Relaxed structures: AgCuO2

Biaxial strain was applied to AgCuO2 in the (001) plane. Positive strain is tensile. Indices refer to the conventional cell of the ordered crystal (C2/m). The atoms and the rest of the lattice relaxed, so that the only stress is the imposed one.

AgCuO2 (C2/m), relaxed in PBE (Quantum ESPRESSO) (doubtful):
{"group": "C2/m", "cell": {"a": 6.556, "b": 2.821, "c": 5.975, "beta": 109.6}, "sites": [["Ag", "2a", 0, 0, 0], ["Cu", "2d", 0, 0.5, 0.5], ["O", "4i", 0.1202, 0, 0.7092]]}

AgCuO2 (C2/m), -1% biaxial strain in the (001) plane, relaxed in PBE (Quantum ESPRESSO) (doubtful):
{"group": "C2/m", "cell": {"a": 6.489, "b": 2.793, "c": 5.995, "beta": 107.71}, "sites": [["Ag", "2a", 0, 0, 0], ["Cu", "2d", 0, 0.5, 0.5], ["O", "4i", 0.1191, 0, 0.7056]]}

AgCuO2 (C2/m), -2% biaxial strain in the (001) plane, relaxed in PBE (Quantum ESPRESSO) (doubtful):
{"group": "C2/m", "cell": {"a": 6.432, "b": 2.765, "c": 6.016, "beta": 105.1}, "sites": [["Ag", "2a", 0, 0, 0], ["Cu", "2d", 0, 0.5, 0.5], ["O", "4i", 0.1169, 0, 0.7008]]}

AgCuO2 (C2/m), -3% biaxial strain in the (001) plane, relaxed in PBE (Quantum ESPRESSO) (doubtful):
{"group": "C2/m", "cell": {"a": 6.382, "b": 2.737, "c": 6.038, "beta": 101.59}, "sites": [["Ag", "2a", 0, 0, 0], ["Cu", "2d", 0, 0.5, 0.5], ["O", "4i", 0.114, 0, 0.6947]]}

AgCuO2 (C2/m), -3% biaxial strain in the (001) plane, other dimensions held, relaxed in PBE (Quantum ESPRESSO) (doubtful):
{"group": "C2/m", "cell": {"a": 6.354, "b": 2.737, "c": 5.951, "beta": 108.87}, "sites": [["Ag", "2a", 0, 0, 0], ["Cu", "2d", 0, 0.5, 0.5], ["O", "4i", 0.1322, 0, 0.7097]]}
